Crystal record: SrBi2S6 (P-31m)

SrBi2S6 was modelled from SrBi2O6 (P-31m) by replacing O by S.

Method
Structure relaxed by r2SCAN in the program VASP. Also run on that structure: the hybrid HSE06 (VASP) and mTASK (VASP). Relaxed separately: PBEsol (VASP).

Computing times, on virtual CPUs of a shared Intel Xeon server
Method | k-points | One run
r2SCAN (VASP) | 5×5×5 | not given
r2SCAN (GPAW) | 5×5×5 | 14 min on 8 CPUs
PBEsol (VASP) | 5×5×5 | not given
mTASK (VASP) | 5×5×5 | not given
HSE06 (VASP) | 3×3×3 | not given
MN12-SX (VASP) | 3×3×3 | not given
One run is the wall time to compute the 9-atom cell from scratch, at fixed geometry with those k-points, plus any analysis of its bands, orbitals and charges, which differs between methods.

Spin-orbit coupling is left out of the properties listed below, though the crystal holds Bi. The formation energy's elemental references include the S8 molecule. mTASK is a more strongly nonlocal form of the meta-GGA TASK, made for the gaps of low-dimensional materials. The density of states is a broadened average over interpolated bands, and can be 20% or more from the value at the Fermi level itself.

Structure
The crystal is trigonal (P-31m). Its primitive cell in fractional coordinates:
a, b, c = 6.679, 6.679, 6.565 Å; α, β, γ = 90°, 90°, 120°
S 0.3759 0 0.2605
S 0.6241 0 0.7395
S 0 0.3759 0.2605
S 0 0.6241 0.7395
S 0.6241 0.6241 0.2605
S 0.3759 0.3759 0.7395
Sr 0 0 0
Bi 0.3333 0.6667 0.5
Bi 0.6667 0.3333 0.5

Properties
Property | Method and value
Band gap (eV) | r2SCAN gives 0.23, HSE06 gives 0.67, PBEsol gives 0.00, mTASK gives 0.71
Formation energy (eV/atom) | r2SCAN gives −0.389, PBEsol gives −0.290
Volume per atom (Å³) | r2SCAN gives 28.18, PBEsol gives 27.32
Density of states at E_F (states/eV per atom) | PBEsol gives 0.46

The machine-learned potential SevenNet-0 has no result, as it relaxes the crystal to another structure.